Relaxed structures: CaAuLi

In CaAuLi, a fraction x of the Ca atoms was replaced by Y. Every composition used one cell of 12 atoms with 4 of these sites, and the atoms and the lattice relaxed.

CaAuLi (Cm), relaxed in r2SCAN (our DFT code):
{"group": "Cm", "cell": {"a": 9.005, "b": 7.518, "c": 4.473, "beta": 119.77}, "sites": [["Au", "4b", 0.2019, 0.1989, 0.7019], ["Ca", "2a", 0.0902, 0.5, 0.0904], ["Ca", "2a", 0.4902, 0.5, 0.9901], ["Li", "4b", 0.3752, 0.1965, 0.3751]]}

CaAuLi (Cm), relaxed in PBEsol (our DFT code):
{"group": "Cm", "cell": {"a": 8.954, "b": 7.394, "c": 4.452, "beta": 119.81}, "sites": [["Au", "4b", 0.2986, 0.3028, 0.2986], ["Ca", "2a", 0.0118, 0, 0.0117], ["Ca", "2a", 0.4077, 0, 0.908], ["Li", "4b", 0.1244, 0.3057, 0.6243]]}

CaAuLi (Cm), relaxed in optB86b-vdW (VASP):
{"group": "Cm", "cell": {"a": 8.985, "b": 7.5, "c": 4.433, "beta": 119.54}, "sites": [["Au", "4b", 0.2007, 0.2044, 0.7008], ["Ca", "2a", 0.0914, 0.5, 0.0916], ["Ca", "2a", 0.4916, 0.5, 0.9915], ["Li", "4b", 0.3751, 0.1957, 0.375]]}

CaAuLi (Cm), relaxed in r2SCAN+SOC (our DFT code):
{"group": "Cm", "cell": {"a": 8.957, "b": 7.498, "c": 4.453, "beta": 119.76}, "sites": [["Au", "4b", 0.2981, 0.3017, 0.298], ["Ca", "2a", 0.0099, 0, 0.0099], ["Ca", "2a", 0.4099, 0, 0.9102], ["Li", "4b", 0.1247, 0.3034, 0.6246]]}

CaAuLi (Cm), relaxed in HSE06 (our DFT code):
{"group": "Cm", "cell": {"a": 9.098, "b": 7.559, "c": 4.519, "beta": 119.75}, "sites": [["Au", "4b", 0.202, 0.1972, 0.7021], ["Ca", "2a", 0.0908, 0.5, 0.0909], ["Ca", "2a", 0.4892, 0.5, 0.9892], ["Li", "4b", 0.3753, 0.1961, 0.3751]]}

CaAuLi (Cm), relaxed in HISS (our DFT code):
{"group": "Cm", "cell": {"a": 9.134, "b": 7.579, "c": 4.539, "beta": 119.76}, "sites": [["Au", "4b", 0.2021, 0.1951, 0.7022], ["Ca", "2a", 0.091, 0.5, 0.0911], ["Ca", "2a", 0.4885, 0.5, 0.9885], ["Li", "4b", 0.3754, 0.1959, 0.3753]]}

Ca3YAu4Li4 (Cm), relaxed in PBEsol (our DFT code):
{"group": "Cm", "cell": {"a": 8.865, "b": 7.403, "c": 8.835, "beta": 119.82}, "sites": [["Au", "4b", 0.1477, 0.1957, 0.3445], ["Au", "4b", 0.1506, 0.2941, 0.8552], ["Ca", "2a", 0.009, 0.5, 0.4976], ["Ca", "2a", 0.4521, 0.5, 0.5468], ["Ca", "2a", 0.4565, 0, 0.0462], ["Li", "4b", 0.3112, 0.1921, 0.686], ["Li", "4b", 0.3137, 0.305, 0.1897], ["Y", "2a", 0.0015, 0, 0.9933]]}

Ca3YAu4Li4 (Cm), relaxed in r2SCAN+SOC (our DFT code):
{"group": "Cm", "cell": {"a": 8.862, "b": 7.536, "c": 8.848, "beta": 119.91}, "sites": [["Au", "4b", 0.1472, 0.195, 0.3449], ["Au", "4b", 0.1507, 0.2896, 0.8556], ["Ca", "2a", 0.0096, 0.5, 0.4998], ["Ca", "2a", 0.4527, 0.5, 0.544], ["Ca", "2a", 0.4592, 0, 0.0452], ["Li", "4b", 0.3115, 0.1942, 0.6853], ["Li", "4b", 0.3136, 0.3003, 0.1902], ["Y", "2a", 0.4981, 0.5, 0.9936]]}

CaYAu2Li2 (Cm), relaxed in r2SCAN (our DFT code):
{"group": "Cm", "cell": {"a": 8.776, "b": 7.527, "c": 4.438, "beta": 119.94}, "sites": [["Au", "4b", 0.2992, 0.2971, 0.2978], ["Ca", "2a", 0.4097, 0, 0.9109], ["Li", "4b", 0.1245, 0.3055, 0.6247], ["Y", "2a", 0.0082, 0, 0.0096]]}

CaYAu2Li2 (Cm), relaxed in PBEsol (our DFT code):
{"group": "Cm", "cell": {"a": 8.735, "b": 7.393, "c": 4.409, "beta": 119.92}, "sites": [["Au", "4b", 0.3001, 0.2988, 0.2988], ["Ca", "2a", 0.4067, 0, 0.9077], ["Li", "4b", 0.1244, 0.3082, 0.6246], ["Y", "2a", 0.0098, 0, 0.0111]]}

CaYAu2Li2 (Cm), relaxed in optB86b-vdW (VASP):
{"group": "Cm", "cell": {"a": 8.784, "b": 7.457, "c": 4.421, "beta": 119.86}, "sites": [["Au", "4b", 0.2997, 0.2942, 0.2985], ["Ca", "2a", 0.4081, 0, 0.9089], ["Li", "4b", 0.1248, 0.3067, 0.625], ["Y", "2a", 0.0082, 0, 0.0095]]}

CaYAu2Li2 (Cm), relaxed in r2SCAN+SOC (our DFT code):
{"group": "Cm", "cell": {"a": 8.753, "b": 7.501, "c": 4.425, "beta": 120.11}, "sites": [["Au", "4b", 0.2989, 0.2986, 0.2981], ["Ca", "2a", 0.4103, 0, 0.911], ["Li", "4b", 0.1244, 0.3047, 0.6245], ["Y", "2a", 0.0085, 0, 0.0092]]}

CaYAu2Li2 (Cm), relaxed in OFR2 (VASP):
{"group": "Cm", "cell": {"a": 8.739, "b": 7.414, "c": 4.413, "beta": 119.99}, "sites": [["Au", "4b", 0.2994, 0.2979, 0.298], ["Ca", "2a", 0.4094, 0, 0.9097], ["Li", "4b", 0.1241, 0.3049, 0.625], ["Y", "2a", 0.0091, 0, 0.0097]]}

CaYAu2Li2 (Cm), relaxed in HSE06 (our DFT code):
{"group": "Cm", "cell": {"a": 8.823, "b": 7.579, "c": 4.454, "beta": 119.84}, "sites": [["Au", "4b", 0.3002, 0.2997, 0.2988], ["Ca", "2a", 0.408, 0, 0.9091], ["Li", "4b", 0.1243, 0.3068, 0.6245], ["Y", "2a", 0.0086, 0, 0.0097]]}

CaYAu2Li2 (Cm), relaxed in HISS (our DFT code):
{"group": "Cm", "cell": {"a": 8.84, "b": 7.61, "c": 4.464, "beta": 119.89}, "sites": [["Au", "4b", 0.3003, 0.3016, 0.299], ["Ca", "2a", 0.4076, 0, 0.9087], ["Li", "4b", 0.1239, 0.3069, 0.6242], ["Y", "2a", 0.0093, 0, 0.0103]]}

CaY3Au4Li4 (Cm), relaxed in PBEsol (our DFT code):
{"group": "Cm", "cell": {"a": 8.759, "b": 7.256, "c": 8.75, "beta": 119.16}, "sites": [["Au", "4b", 0.1458, 0.2088, 0.3456], ["Au", "4b", 0.1521, 0.295, 0.8565], ["Ca", "2a", 0.4589, 0.5, 0.5486], ["Li", "4b", 0.3125, 0.194, 0.6841], ["Li", "4b", 0.3132, 0.3089, 0.1903], ["Y", "2a", 0.0033, 0.5, 0.4934], ["Y", "2a", 0.006, 0, 0.9972], ["Y", "2a", 0.4499, 0, 0.0424]]}

CaY3Au4Li4 (Cm), relaxed in r2SCAN+SOC (our DFT code):
{"group": "Cm", "cell": {"a": 8.757, "b": 7.408, "c": 8.751, "beta": 119.2}, "sites": [["Au", "4b", 0.1456, 0.2087, 0.3459], ["Au", "4b", 0.1518, 0.2957, 0.8568], ["Ca", "2a", 0.4607, 0.5, 0.5473], ["Li", "4b", 0.3126, 0.1969, 0.6841], ["Li", "4b", 0.313, 0.3057, 0.1905], ["Y", "2a", 0.0026, 0.5, 0.4944], ["Y", "2a", 0.0049, 0, 0.9978], ["Y", "2a", 0.4512, 0, 0.0408]]}

YAuLi (Cm), relaxed in r2SCAN (our DFT code):
{"group": "Cm", "cell": {"a": 8.87, "b": 7.243, "c": 4.439, "beta": 120.02}, "sites": [["Au", "4b", 0.2029, 0.2153, 0.7029], ["Li", "4b", 0.373, 0.1967, 0.3731], ["Y", "2a", 0.0866, 0.5, 0.0865], ["Y", "2a", 0.4962, 0.5, 0.9961]]}

YAuLi (Cm), relaxed in PBEsol (our DFT code):
{"group": "Cm", "cell": {"a": 8.856, "b": 7.069, "c": 4.399, "beta": 119.64}, "sites": [["Au", "4b", 0.2981, 0.2866, 0.2979], ["Li", "4b", 0.1269, 0.3062, 0.6269], ["Y", "2a", 0.0059, 0, 0.006], ["Y", "2a", 0.4095, 0, 0.9099]]}

YAuLi (Cm), relaxed in r2SCAN+SOC (our DFT code):
{"group": "Cm", "cell": {"a": 8.774, "b": 7.265, "c": 4.453, "beta": 120.49}, "sites": [["Au", "4b", 0.2043, 0.2121, 0.7044], ["Li", "4b", 0.3734, 0.1975, 0.3734], ["Y", "2a", 0.0846, 0.5, 0.0843], ["Y", "2a", 0.4947, 0.5, 0.9948]]}
